VW2Si6 (I4/mmm)

The starting structure is that of WSi2 (I4/mmm), with 1/3 of the W replaced by V in one ordered arrangement.

How was it computed?
Structure relaxed by r2SCAN in our DFT code. Relaxed separately: PBEsol (our DFT code) and the machine-learned potential PET-MAD-S 1.6.

Computing times, on virtual CPUs of a shared AMD EPYC server
Method | k-points | One run
r2SCAN (our DFT code) | 9×9×9 | 58 s on 1 CPU
r2SCAN (VASP) | 9×9×9 | not given
PBEsol (our DFT code) | 9×9×9 | 39 s on 1 CPU
r2SCAN-L (VASP) | 9×9×9 | not given
r2SCAN+SOC (our DFT code) | 9×9×9 | 59 s on 2 CPUs
HSE06 (our DFT code) | 9×9×9 | 34 s on 8 CPUs
PET-MAD-S 1.6 | n/a | under 1 s on 1 CPU
PBEsol+DMFT (w2dynamics) | 12×12×12 | not given
One run is the wall time to compute the 9-atom cell from scratch, at fixed geometry with those k-points, plus any analysis of its bands, orbitals and charges, which differs between methods. DMFT's k-points and times are for primitive cells, which can have fewer atoms, and one run covers its bands and all the iterations of its loop.

The density of states is a broadened average over interpolated bands, and can be 20% or more from the value at the Fermi level itself.

What does the calculation predict?
Property | r2SCAN | PBEsol | PET-MAD-S 1.6
Formation energy (eV/atom) | −0.345 | −0.483 | −0.351
Volume per atom (Å³) | 13.13 | 13.08 | 13.00
Bulk modulus (GPa) | n/a | 216 | 202
Density of states at E_F (states/eV per atom) | 0.25 | 0.27 | n/a
Shear modulus (GPa) | n/a | 179 | 182
Debye temperature from elasticity (K) | n/a | 647 | 651
Highest phonon at Γ (cm⁻¹) | n/a | 437 | 453

It has no band gap in r2SCAN, and the states at the Fermi level are mainly V d and W d. It has none in HSE06 either. Dynamical mean-field theory (PBEsol+DMFT in w2dynamics; U = 4.9 eV and J = 0.64 eV on V d) describes the paramagnet at 600 K. Such results depend on U and J. The paramagnet is a Fermi liquid. It has a mass enhancement of 1.1 and no large unscreened d moment.

What is known of its stability?
At 0 K, PBEsol finds no imaginary vibration at the zone centre.

Where are the atoms?
The crystal is tetragonal (I4/mmm). Its primitive cell in POSCAR format:
VW2Si6
1.0
0 -3.1813 0
-3.1813 0 0
1.5907 -1.5907 -11.679
Si V W
6 1 2
Direct
0.4471 0.5529 0.1058
0.5529 0.4471 0.8942
0.1088 0.8912 0.7825
0.2215 0.7785 0.557
0.7785 0.2215 0.443
0.8912 0.1088 0.2175
0 0 0
0.3337 0.6663 0.3325
0.6663 0.3337 0.6675